Relaxed structures: Cu4SnP10

The amount of Ge in Cu4SnP10 was varied, by putting it in place of one P atom (site 4 of 4) in cells of 30 and 15 atoms. In each cell the atoms and the lattice relaxed.

Ge substituting for P (site 4 of 4) in Cu4SnP10 (R3m), 5% Ge, relaxed in r2SCAN:
30
Lattice="-7.3084 -0.029 0.0233 -3.6291 6.2858 0 3.7008 2.1367 -11.8974" pbc="T T T"
Cu -3.607 2.108 -11.86
P 0.062 2.159 -11.86
P -1.728 5.26 -11.86
P -1.749 3.181 -11.119
P 1.846 3.154 -11.095
P 0.025 6.307 -11.095
Sn -3.585 6.311 -10.192
P -1.74 3.186 -8.937
P 1.843 3.171 -8.926
P 0.038 6.296 -8.926
Cu -3.603 4.134 -8.173
P 0.045 4.216 -8.203
Cu -1.871 7.301 -8.236
Cu -5.48 7.384 -8.173
P -1.829 7.325 -5.978
Cu -7.267 4.185 -5.923
P -3.614 4.26 -5.945
P -5.376 7.311 -5.945
P 0.033 2.081 -5.187
P -5.417 5.254 -5.167
P -1.811 5.273 -5.187
Sn -3.609 2.107 -4.268
P 0.038 2.062 -3.003
P -5.404 5.261 -2.982
P -1.824 5.287 -3.003
Cu -1.805 3.148 -2.418
P -3.621 6.291 -2.25
Cu -5.514 3.173 -2.21
Cu -7.267 6.21 -2.21
Ge -9.065 3.147 -0.054

Ge substituting for P (site 4 of 4) in Cu4SnP10 (R3m), 5% Ge, relaxed in PBEsol:
30
Lattice="-7.2032 -0.0283 0.0262 -3.577 6.1956 0 3.6524 2.1087 -11.8462" pbc="T T T"
Cu -3.547 2.083 -11.804
P 0.068 2.121 -11.824
P -1.706 5.194 -11.824
P -1.728 3.133 -11.051
P 1.835 3.107 -11.026
P 0.031 6.231 -11.026
Sn -3.558 6.206 -10.16
P -1.734 3.129 -8.867
P -5.354 3.085 -8.833
P -7.159 6.212 -8.833
Cu -3.546 4.245 -8.169
Cu -1.927 7.148 -8.206
Cu -5.25 7.198 -8.169
P 0.056 4.163 -8.144
P -1.81 7.216 -5.967
Cu -7.161 4.126 -5.89
P -3.564 4.192 -5.936
P -5.306 7.209 -5.936
P 0.028 2.066 -5.142
P -5.349 5.173 -5.123
P -1.774 5.187 -5.142
Sn -3.583 2.062 -4.282
P -7.17 2.038 -2.936
P -8.974 5.163 -2.936
P -5.348 5.173 -2.938
Cu -1.908 3.029 -2.439
Cu -5.29 3.046 -2.231
P -3.563 6.204 -2.217
Cu -7.161 6.287 -2.231
Ge -8.948 3.095 -0.097

Ge substituting for P (site 4 of 4) in Cu4SnP10 (R3m), 10% Ge, relaxed in r2SCAN:
15
Lattice="-7.3627 -0.0061 -0.0054 3.676 -6.3671 0 3.6872 2.1288 5.9234" pbc="T T T"
P 0.011 -6.306 0.021
P -1.779 -3.204 0.021
Cu 0.003 0.002 0.023
P -1.814 -5.292 0.754
P 1.815 -5.323 0.771
P -0.026 -2.134 0.771
Sn -3.634 -2.098 1.642
P -1.803 -5.286 2.938
P 1.792 -5.27 2.959
P 0.008 -2.18 2.959
Cu -1.894 -1.094 3.483
Cu 3.684 -4.384 3.725
P -0.018 -4.255 3.681
Cu 1.722 -0.984 3.725
Ge -1.765 -1.019 5.857

Ge substituting for P (site 4 of 4) in Cu4SnP10 (R3m), 10% Ge, relaxed in PBEsol:
15
Lattice="-7.2772 -0.0367 -0.0008 3.6068 -6.2472 0 3.6495 2.107 5.8905" pbc="T T T"
P -0.017 -6.23 0.013
P -1.797 -3.147 0.013
Cu 0.009 0.005 0.023
P -1.828 -5.22 0.767
P 1.769 -5.242 0.783
P -0.048 -2.094 0.783
Sn -3.658 -2.112 1.658
P -1.815 -5.213 2.955
P 1.789 -5.194 2.963
P 0.003 -2.101 2.963
Cu -1.969 -1.137 3.458
P -0.025 -4.179 3.678
Cu 3.628 -4.131 3.668
Cu 1.843 -1.04 3.668
Ge -1.765 -1.019 5.79
